Cubic LiAg3Cl4 from first principles

LiAg3Cl4 was built from CuCl (R3m) by replacing 75% of the Cu by Ag in an ordered pattern, then replacing Cu by Li.

Method
The geometry is from PBE (VASP, 520 eV cutoff) under symmetry constraints. Values from the machine-learned potential PET-OMat-S follow a separate relaxation.

Computing times, on virtual CPUs of a shared server
Method | k-points | One run
PBE (VASP) | 5×5×5 | 65 s on 1 CPU
PET-OMat-S | n/a | under 1 s on 1 CPU
One run is the wall time to compute the 8-atom cell from scratch, at fixed geometry with those k-points, plus any analysis of its bands, orbitals and charges, which differs between methods.

Structure
The crystal is cubic (P-43m). Its primitive cell in POSCAR format:
LiAg3Cl4
1.0
4.1824 -2.4147 3.4149
0 4.8294 3.4149
-4.1824 -2.4147 3.4149
Cl Ag Li
4 3 1
Direct
0.2565 0.2265 0.2565
0.2565 0.7565 0.7265
0.7265 0.7565 0.2565
0.7265 0.2265 0.7265
0.9915 0.9915 0.9915
0.9915 0.4915 0.4915
0.4915 0.4915 0.9915
0.4915 0.9915 0.4915

Li has 4 Cl at 2.41 Å; Ag has 4 Cl at 2.62 Å.

Stability
At 0 K, PBE finds no imaginary vibration at the zone centre, though local-orbital optB88-vdW in the program SIESTA finds almost no stiffness against one strain.

Properties
Property | Method and value
Band gap (eV) | PBE gives 1.96
Formation energy (eV/atom) | PBE gives −0.816, PET-OMat-S gives −0.938
Volume per atom (Å³) | PBE gives 25.87, PET-OMat-S gives 25.84
Mean static permittivity | PBE gives 6.8
Bulk modulus (GPa) | PBE gives 28, PET-OMat-S gives 27
Harmonic-mean electron mass (m_e) | PBE gives 0.387
Long-wavelength refractive index | PBE gives 1.83
Shear modulus (GPa) | PBE gives 4, PET-OMat-S gives 5

In PBE the gap is direct; the valence edge is mainly Ag d and Cl p; the conduction edge is mainly Ag s and Cl s. The tight-binding model GFN1-xTB disagrees on the harmonic-mean electron mass, giving 1.061 m_e.